Relaxed structures: ZnS

Shear strain was applied to ZnS between [1-100] and [11-20]. The strain is the decrease of the right angle between them, in hundredths of a radian. Only the atoms relaxed in the strained cells.

ZnS (R3m), relaxed in r2SCAN (VASP):
{"group": "R3m", "cell": {"a": 3.806, "c": 46.794}, "sites": [["S", "3a", 0, 0, 0.4166], ["S", "3a", 0, 0, 0.55], ["S", "3a", 0, 0, 0.6835], ["S", "3a", 0, 0, 0.8167], ["S", "3a", 0, 0, 0.9501], ["Zn", "3a", 0, 0, 0], ["Zn", "3a", 0, 0, 0.4666], ["Zn", "3a", 0, 0, 0.6], ["Zn", "3a", 0, 0, 0.7333], ["Zn", "3a", 0, 0, 0.8666]]}

ZnS (R3m), relaxed in WC (SIESTA):
{"group": "R3m", "cell": {"a": 3.783, "c": 46.374}, "sites": [["S", "3a", 0, 0, 0.05], ["S", "3a", 0, 0, 0.1834], ["S", "3a", 0, 0, 0.3166], ["S", "3a", 0, 0, 0.45], ["S", "3a", 0, 0, 0.5834], ["Zn", "3a", 0, 0, 0.1333], ["Zn", "3a", 0, 0, 0.2667], ["Zn", "3a", 0, 0, 0.4], ["Zn", "3a", 0, 0, 0.5333], ["Zn", "3a", 0, 0, 0.9999]]}

ZnS (R3m), +0.75% shear strain between [1-100] and [11-20], relaxed in r2SCAN (VASP):
10
Lattice="3.3029 1.9152 0 -3.2886 1.8904 0 1.0914 -1.8987 15.5973" pbc="T T T"
S -0.002 -0.002 2.336
Zn -1.094 1.904 3.122
S -1.091 1.902 5.457
Zn 0.001 -0.005 6.241
S -0.002 -0.002 8.578
Zn 2.195 0.013 9.364
S 2.198 0.013 11.699
Zn 0.002 -0.004 12.479
S 0.002 0 14.812
Zn 1.109 1.9 15.596

ZnS (R3m), +0.75% shear strain between [1-100] and [11-20], relaxed in PBEsol (VASP):
10
Lattice="3.2848 1.9047 0 -3.2706 1.8801 0 1.0855 -1.8883 15.5144" pbc="T T T"
Zn 0.014 3.78 -0.002
S 0 -0.008 2.323
Zn -1.086 1.887 3.104
S -1.086 1.894 5.428
Zn 0 0 6.208
S 0 -0.006 8.532
Zn 2.185 0.009 9.314
S 2.186 0.018 11.637
Zn 0.001 0.003 12.413
S 0 0.002 14.733

ZnS (R3m), +0.75% shear strain between [1-100] and [11-20], relaxed in WC (SIESTA):
10
Lattice="3.2832 1.9037 0 -3.269 1.8792 0 1.0849 -1.8874 15.4567" pbc="T T T"
S 0.001 -0.009 2.317
Zn -1.084 1.885 3.089
S -1.086 1.893 5.41
Zn -0.001 -0.002 6.182
S -0.001 -0.006 8.503
Zn 2.183 0.009 9.274
S 2.184 0.019 11.596
Zn 0 0.004 12.366
S 0.001 0.002 14.683
Zn 1.1 1.891 15.453

ZnS (R3m), +1.5% shear strain between [1-100] and [11-20], relaxed in r2SCAN (VASP):
10
Lattice="3.31 1.9275 0 -3.2815 1.8781 0 1.0843 -1.8946 15.5973" pbc="T T T"
Zn 0.032 3.796 -0.001
S -0.002 -0.009 2.336
Zn -1.087 1.9 3.122
S -1.083 1.902 5.457
Zn 0.002 -0.007 6.241
S -0.003 -0.008 8.578
Zn 2.194 0.022 9.363
S 2.198 0.03 11.699
Zn 0.001 -0.002 12.478
S 0.003 0.003 14.811

ZnS (R3m), +1.5% shear strain between [1-100] and [11-20], relaxed in PBEsol (VASP):
10
Lattice="3.2919 1.917 0 -3.2635 1.8678 0 1.0784 -1.8842 15.5144" pbc="T T T"
Zn 0.029 3.775 -0.001
S 0 -0.018 2.323
Zn -1.079 1.879 3.104
S -1.079 1.897 5.427
Zn -0.001 -0.001 6.208
S 0 -0.012 8.532
Zn 2.185 0.018 9.314
S 2.186 0.037 11.637
Zn 0.001 0.007 12.413
S 0 0.004 14.733

ZnS (R3m), +1.5% shear strain between [1-100] and [11-20], relaxed in WC (SIESTA):
10
Lattice="3.2903 1.916 0 -3.2619 1.8669 0 1.0779 -1.8833 15.4567" pbc="T T T"
S 0.001 -0.019 2.317
Zn -1.077 1.878 3.089
S -1.079 1.895 5.41
Zn -0.001 -0.002 6.182
S -0.001 -0.011 8.503
Zn 2.183 0.019 9.274
S 2.184 0.039 11.596
Zn 0 0.008 12.366
S 0.001 0.003 14.683
Zn 1.107 1.889 15.453

ZnS (R3m), +2.25% shear strain between [1-100] and [11-20], relaxed in r2SCAN (VASP):
10
Lattice="3.3172 1.9399 0 -3.2743 1.8657 0 1.0772 -1.8904 15.5973" pbc="T T T"
Zn 0.047 3.792 -0.001
S -0.001 -0.019 2.336
Zn -1.078 1.893 3.122
S -1.077 1.902 5.457
Zn 0.001 -0.01 6.242
S -0.003 -0.016 8.578
Zn 2.194 0.029 9.363
S 2.197 0.052 11.699
Zn 0 0.007 12.478
S 0.003 0.006 14.811

ZnS (R3m), +2.25% shear strain between [1-100] and [11-20], relaxed in PBEsol (VASP):
10
Lattice="3.299 1.9292 0 -3.2564 1.8555 0 1.0713 -1.8801 15.5144" pbc="T T T"
Zn 0.044 3.77 -0.001
S 0 -0.027 2.323
Zn -1.071 1.873 3.104
S -1.074 1.899 5.427
Zn -0.002 -0.001 6.208
S 0 -0.017 8.532
Zn 2.185 0.027 9.314
S 2.186 0.056 11.637
Zn 0.002 0.011 12.413
S 0.001 0.005 14.733

ZnS (R3m), +2.25% shear strain between [1-100] and [11-20], relaxed in WC (SIESTA):
10
Lattice="3.2974 1.9283 0 -3.2548 1.8546 0 1.0708 -1.8792 15.4567" pbc="T T T"
S 0.002 -0.028 2.317
Zn -1.069 1.873 3.089
S -1.073 1.896 5.41
Zn -0.002 -0.005 6.182
S -0.002 -0.019 8.502
Zn 2.181 0.027 9.274
S 2.184 0.058 11.596
Zn 0.001 0.012 12.367
S 0.003 0.008 14.683
Zn 1.116 1.891 15.453
